Relaxed structures: VSn2S6

Sheets with different numbers of (001) layers were taken from layered VSn2S6, stacked as in the bulk. Indices refer to the conventional cell of the ordered crystal (C2/m). On the hexagonal axes of the simpler crystal in which V and Sn aren't told apart, (001) is of the type {0001}. Each sheet stands free in vacuum, and its atoms and in-plane lattice relaxed.

VSn2S6 (C2/m), spin-polarized, relaxed in PBE+D3(BJ) (VASP):
{"group": "C2/m", "cell": {"a": 18.891, "b": 3.526, "c": 5.545, "beta": 90.04}, "sites": [["S", "4i", 0.0491, 0, 0.753], ["S", "4i", 0.1017, 0.5, 0.2569], ["S", "4i", 0.2217, 0.5, 0.7321], ["Sn", "4i", 0.1647, 0, 0.0013], ["V", "2b", 0, 0.5, 0]]}

A sheet of VSn2S6 (C2/m), 2 layers, spin-polarized, relaxed in PBE+D3(BJ) (VASP):
18
Lattice="9.5598 -0.0095 0 -0.6476 3.4683 0 0 0 21.5045" pbc="T T F"
S 5.089 0.95 6.294
S 1.459 2.067 6.535
S 8.053 3.298 6.651
Sn 3.022 0.564 7.833
Sn 5.84 2.885 7.768
V 9.176 1.713 8.185
S 7.241 1.352 9.339
S 3.785 2.501 9.321
S 0.947 0.177 9.401
S 7.964 3.282 12.104
S 5.126 0.957 12.184
S 1.669 2.106 12.166
V -0.265 1.745 13.319
Sn 3.071 0.573 13.736
Sn 5.888 2.894 13.671
S 0.858 0.16 14.853
S 7.452 1.391 14.97
S 3.821 2.508 15.211
